Relaxed structures: W2V4O11N

A second N atom was put on O sites at different distances from the first, in N-doped WV2O6. All runs used one cell of 18 atoms, in which the atoms and the lattice relaxed.

W2V4O11N (Cm), spin-polarized, relaxed in r2SCAN:
{"group": "Cm", "cell": {"a": 6.567, "b": 6.528, "c": 8.864, "beta": 90.99}, "sites": [["N", "2a", 0.2943, 0, 0.6628], ["O", "2a", 0.1963, 0.5, 0.6606], ["O", "2a", 0.2088, 0.5, 0.0001], ["O", "2a", 0.2116, 0.5, 0.3182], ["O", "2a", 0.2996, 0, 0.0014], ["O", "2a", 0.3088, 0, 0.3339], ["O", "4b", 0.0061, 0.1977, 0.1599], ["O", "4b", 0.4972, 0.2993, 0.4968], ["O", "4b", 0.4987, 0.3006, 0.8416], ["V", "2a", 0.0063, 0.5, 0.8382], ["V", "2a", 0.0104, 0.5, 0.167], ["V", "2a", 0.4866, 0.5, 0.3343], ["V", "2a", 0.4919, 0.5, 0.6696], ["W", "2a", 0.0088, 0, 0.0019], ["W", "2a", 0.4726, 0, 0.515]]}

W2V4O11N (Cm), spin-polarized, relaxed in PBEsol:
{"group": "Cm", "cell": {"a": 6.539, "b": 6.54, "c": 8.664, "beta": 90.39}, "sites": [["N", "2a", 0.2069, 0.5, 0.3379], ["O", "2a", 0.1973, 0.5, 0.6683], ["O", "2a", 0.2016, 0.5, 0.002], ["O", "2a", 0.2936, 0, 0.6751], ["O", "2a", 0.2956, 0, 0.0008], ["O", "2a", 0.2993, 0, 0.3365], ["O", "4b", 0.0008, 0.2017, 0.1642], ["O", "4b", 0.0013, 0.201, 0.5032], ["O", "4b", 0.4968, 0.2968, 0.8373], ["V", "2a", 0.0017, 0.5, 0.1655], ["V", "2a", 0.0053, 0, 0.663], ["V", "2a", 0.4935, 0, 0.8286], ["V", "2a", 0.4965, 0.5, 0.3286], ["W", "2a", 0.0123, 0.5, 0.4877], ["W", "2a", 0.4984, 0.5, 0.9965]]}

WV2O5N (Cmm2), close pair, spin-polarized, relaxed in r2SCAN:
{"group": "Cmm2", "cell": {"a": 6.499, "b": 6.53, "c": 8.85}, "sites": [["N", "4d", 0.1985, 0.5, 0.666], ["O", "4d", 0.2018, 0.5, 0.9994], ["O", "4d", 0.2039, 0.5, 0.3253], ["O", "4e", 0, 0.1967, 0.8414], ["O", "4e", 0, 0.1989, 0.494], ["O", "4e", 0, 0.2007, 0.1586], ["V", "2a", 0, 0, 0.336], ["V", "2a", 0, 0, 0.6681], ["V", "2b", 0, 0.5, 0.1736], ["V", "2b", 0, 0.5, 0.8324], ["W", "2a", 0, 0, 0.0022], ["W", "2b", 0, 0.5, 0.5184]]}

WV2O5N (Cmm2), close pair, spin-polarized, relaxed in PBEsol:
{"group": "Cmm2", "cell": {"a": 6.509, "b": 6.539, "c": 8.68}, "sites": [["N", "4d", 0.2004, 0.5, 0.6687], ["O", "4d", 0.2015, 0.5, 0.0017], ["O", "4d", 0.203, 0.5, 0.3253], ["O", "4e", 0, 0.1996, 0.4943], ["O", "4e", 0, 0.1997, 0.8374], ["O", "4e", 0, 0.2027, 0.1614], ["V", "2a", 0, 0, 0.3358], ["V", "2a", 0, 0, 0.6649], ["V", "2b", 0, 0.5, 0.174], ["V", "2b", 0, 0.5, 0.8294], ["W", "2a", 0, 0, 0.0013], ["W", "2b", 0, 0.5, 0.5167]]}

WV2O5N (Cm), middle pair, spin-polarized, relaxed in r2SCAN:
{"group": "Cm", "cell": {"a": 6.693, "b": 6.49, "c": 8.829, "beta": 90.63}, "sites": [["N", "2a", 0.2073, 0.5, 0.0063], ["N", "2a", 0.2972, 0, 0.6615], ["O", "2a", 0.1964, 0.5, 0.6606], ["O", "2a", 0.2136, 0.5, 0.3256], ["O", "2a", 0.3081, 0, 0.0051], ["O", "2a", 0.3218, 0, 0.3348], ["O", "4b", 0.0028, 0.1979, 0.4946], ["O", "4b", 0.0069, 0.2001, 0.8413], ["O", "4b", 0.0132, 0.1959, 0.1663], ["V", "2a", 0.0093, 0.5, 0.8368], ["V", "2a", 0.4671, 0.5, 0.3324], ["V", "2a", 0.4893, 0, 0.1512], ["V", "2a", 0.4954, 0.5, 0.6681], ["W", "2a", 0.4738, 0, 0.5134], ["W", "2a", 0.475, 0.5, 0.9998]]}

WV2O5N (Cm), middle pair, spin-polarized, relaxed in PBEsol:
{"group": "Cm", "cell": {"a": 6.574, "b": 6.533, "c": 8.647, "beta": 90.58}, "sites": [["N", "2a", 0.2023, 0.5, 0.9946], ["N", "2a", 0.2927, 0, 0.6602], ["O", "2a", 0.2, 0.5, 0.6626], ["O", "2a", 0.2081, 0.5, 0.3238], ["O", "2a", 0.3016, 0, 0.9974], ["O", "2a", 0.307, 0, 0.3322], ["O", "4b", 0.0012, 0.2012, 0.8329], ["O", "4b", 0.0069, 0.2022, 0.1641], ["O", "4b", 0.4995, 0.3002, 0.497], ["V", "2a", 0.0028, 0, 0.6719], ["V", "2a", 0.0117, 0.5, 0.1669], ["V", "2a", 0.4923, 0, 0.8463], ["V", "2a", 0.4952, 0.5, 0.3371], ["W", "2a", 0.4844, 0.5, 0.0047], ["W", "2a", 0.4866, 0, 0.5143]]}

WV2O5N (Pc), far pair, spin-polarized, relaxed in r2SCAN:
{"group": "Pc", "cell": {"a": 4.644, "b": 4.647, "c": 9.865, "beta": 117.05}, "sites": [["N", "2a", 0.3614, 0.4631, 0.6622], ["O", "2a", 0.026, 0.4401, 0.334], ["O", "2a", 0.2966, 0.0405, 0.9993], ["O", "2a", 0.616, 0.0403, 0.3218], ["O", "2a", 0.699, 0.4455, 0.9991], ["O", "2a", 0.9606, 0.0593, 0.6606], ["V", "2a", 0.3461, 0.2363, 0.838], ["V", "2a", 0.6626, 0.2358, 0.1695], ["W", "2a", 0.0317, 0.2796, 0.5156]]}

WV2O5N (Pc), far pair, spin-polarized, relaxed in PBEsol:
{"group": "Pc", "cell": {"a": 4.621, "b": 4.623, "c": 9.809, "beta": 117.53}, "sites": [["N", "2a", 0.3647, 0.4608, 0.6608], ["O", "2a", 0.0297, 0.4447, 0.3323], ["O", "2a", 0.2951, 0.0471, 0.9966], ["O", "2a", 0.6199, 0.0425, 0.325], ["O", "2a", 0.6965, 0.4498, 0.9953], ["O", "2a", 0.9582, 0.0521, 0.6625], ["V", "2a", 0.3455, 0.2473, 0.838], ["V", "2a", 0.6654, 0.2477, 0.1748], ["W", "2a", 0.025, 0.2625, 0.5146]]}
